Relaxed structures: Rb2AgCrF6

In Rb2AgCrF6, every Ag atom was replaced by Na, K or Hg. Each began in the structure of Rb2AgCrF6, and the atoms and the lattice relaxed within its symmetry.

Rb2NaCrF6 (Fm-3m), spin-polarized, relaxed in PBE (VASP):
{"group": "Fm-3m", "cell": {"a": 8.562}, "sites": [["Cr", "4a", 0, 0, 0], ["F", "24e", 0, 0, 0.2269], ["Na", "4b", 0, 0, 0.5], ["Rb", "8c", 0.25, 0.25, 0.25]]}

Rb2KCrF6 (Fm-3m), spin-polarized, relaxed in PBE (VASP):
{"group": "Fm-3m", "cell": {"a": 8.969}, "sites": [["Cr", "4a", 0, 0, 0], ["F", "24e", 0, 0, 0.2159], ["K", "4b", 0, 0, 0.5], ["Rb", "8c", 0.25, 0.25, 0.25]]}

Rb2HgCrF6 (Fm-3m), spin-polarized, unstable to distortion according to a learned potential, relaxed in PBE (VASP) (doubtful):
{"group": "Fm-3m", "cell": {"a": 9.357}, "sites": [["Cr", "4a", 0, 0, 0], ["F", "24e", 0, 0, 0.2001], ["Hg", "4b", 0, 0, 0.5], ["Rb", "8c", 0.25, 0.25, 0.25]]}

Rb2KCrF6 (Fm-3m), held on the lattice of Rb2AgCrF6, spin-polarized, relaxed in PBE (VASP):
{"group": "Fm-3m", "cell": {"a": 8.762}, "sites": [["Cr", "4a", 0, 0, 0], ["F", "24e", 0, 0, 0.219], ["K", "4b", 0, 0, 0.5], ["Rb", "8c", 0.25, 0.25, 0.25]]}
